Computed properties of ScAlP2 (P-4m2)

ScAlP2 was derived from ScAlN2 (P-4m2; itself made from AlN by substitution) by replacing N by P.

Method
VASP relaxed the cell in PBEsol, with PBE PAW potentials (Al, P, Sc_sv), a 520 eV cutoff, Gaussian smearing of 0.02 eV. A copy was also relaxed with the machine-learned potential PET-MAD-S 1.6.

Computing times, on virtual CPUs of a shared server
Method | k-points | One run
PBEsol (VASP) | 8×8×5 | 41 s on 1 CPU
PET-MAD-S 1.6 | n/a | under 1 s on 1 CPU
One run is the wall time to compute the 4-atom cell from scratch, at fixed geometry with those k-points, plus any analysis of its bands, orbitals and charges, which differs between methods.

The formation energy's elemental references include orthorhombic P.

Properties
Property | PBEsol | PET-MAD-S 1.6
Band gap (eV) | 0.90 | n/a
Formation energy (eV/atom) | −0.671 | −0.886
Volume per atom (Å³) | 22.91 | 23.34
Bulk modulus (GPa) | 75 | 75
Harmonic-mean electron mass (m_e) | 0.479 | n/a
Harmonic-mean hole mass (m_e) | 0.92 | n/a
Shear modulus (GPa) | 10 | 17
Debye temperature from elasticity (K) | 244 | 316
Highest TO phonon at Γ (cm⁻¹) | 385 | 392

In PBEsol the gap is indirect; the valence edge is mainly P p; the conduction edge is mainly Sc d.

Stability
At 0 K, PBEsol finds a vibration that is very soft or unstable, though PBEsol in the program GPAW finds no imaginary vibration at the zone centre.

Structure
The crystal is tetragonal, P-4m2 (No. 115), with a = 3.951 Å, c = 5.871 Å. Its sites are P 2g (0, 1/2, 0.271); Al 1c (1/2, 1/2, 1/2); Sc 1a (0, 0, 0). Sc has 4 P at 2.54 Å; Al has 4 P at 2.39 Å.